Computed properties of Li16Ta2As8O (R-3)

Li16Ta2As8O was modelled from Li16Ta2N8O (R-3) by replacing N by As.

We optimised the atoms and lattice with plane-wave PBEsol in VASP, keeping the symmetry. We then ran the hybrid HSE06@PBE (GPAW) and r2SCAN (VASP) on the result. For comparison we relaxed it with the machine-learned potential MACE-MPA-0.

Computing times, on virtual CPUs of a shared server
Method | k-points | One run
PBEsol (VASP) | 4×4×4 | not given
r2SCAN (VASP) | 4×4×4 | not given
HSE06@PBE (GPAW) | 2×2×2 | 2.6 min on 6 CPUs
MACE-MPA-0 | n/a | 1 s on 1 CPU
One run is the wall time to compute the 27-atom cell from scratch, at fixed geometry with those k-points, plus any analysis of its bands, orbitals and charges, which differs between methods.

The HSE06@PBE k-mesh misses a band edge, which was reached by a step of 0.12 eV along the PBEsol bands. In PBEsol, the valence edge lies off the points of symmetry and was only roughly located, which at times puts the hole mass 10% or more off.

data_Li16Ta2As8O
_symmetry_space_group_name_H-M 'R-3'
_symmetry_Int_Tables_number 148
_cell_length_a 7.211
_cell_length_b 7.211
_cell_length_c 30.692
_cell_angle_alpha 90
_cell_angle_beta 90
_cell_angle_gamma 120
loop_
_atom_site_label
_atom_site_fract_x
_atom_site_fract_y
_atom_site_fract_z
Li1 0 0 0.413
Li2 0 0 0.0678
Li3 0.0026 0.3004 0.0221
Li4 0.3542 0.0084 0.1943
As1 0.3442 0.0123 0.1074
As2 0 0 0.3312
O1 0 0 0
Ta1 0 0 0.2516

Property | Method and value
Band gap (eV) | PBEsol gives 1.65, HSE06@PBE gives 2.29, r2SCAN gives 2.01
Formation energy (eV/atom) | PBEsol gives −0.764, MACE-MPA-0 gives −0.773
Volume per atom (Å³) | PBEsol gives 17.06, MACE-MPA-0 gives 17.51
Bulk modulus (GPa) | MACE-MPA-0 gives 39
Harmonic-mean electron mass (m_e) | PBEsol gives 0.502
Harmonic-mean hole mass (m_e) | PBEsol gives 0.95

In PBEsol the gap is indirect; the valence edge is mainly As p.

At 0 K, MACE-MPA-0 finds no imaginary vibration at the zone centre.